Relaxed structures: MgGa2O4

Biaxial strain was applied to MgGa2O4 in the (001) plane. Positive strain is tensile. Indices refer to the conventional cell of the ordered crystal (Fd-3m). The atoms and the rest of the lattice relaxed, so that the only stress is the imposed one.

MgGa2O4 (Fd-3m), +1.5% biaxial strain in the (001) plane, relaxed in LDA (VASP):
{"group": "I4_1/amd", "origin": 2, "cell": {"a": 5.945, "c": 8.135}, "sites": [["Ga", "8c", 0, 0, 0], ["Mg", "4b", 0, 0.25, 0.375], ["O", "16h", 0, 0.0253, 0.7583]]}

MgGa2O4 (Fd-3m), +3% biaxial strain in the (001) plane, relaxed in LDA (VASP):
{"group": "I4_1/amd", "origin": 2, "cell": {"a": 6.032, "c": 7.975}, "sites": [["Ga", "8c", 0, 0, 0], ["Mg", "4b", 0, 0.25, 0.375], ["O", "16h", 0, 0.0283, 0.7554]]}

MgGa2O4 (Fd-3m), +4.5% biaxial strain in the (001) plane, relaxed in LDA (VASP):
{"group": "I4_1/amd", "origin": 2, "cell": {"a": 6.12, "c": 7.811}, "sites": [["Ga", "8d", 0, 0, 0.5], ["Mg", "4a", 0, 0.25, 0.875], ["O", "16h", 0, 0.0312, 0.2521]]}

MgGa2O4 (Fd-3m), +4.5% biaxial strain in the (001) plane, other dimensions held, relaxed in LDA (VASP):
{"group": "I4_1/amd", "origin": 2, "cell": {"a": 6.12, "c": 8.283}, "sites": [["Ga", "8d", 0, 0, 0.5], ["Mg", "4a", 0, 0.25, 0.875], ["O", "16h", 0, 0.0273, 0.2598]]}
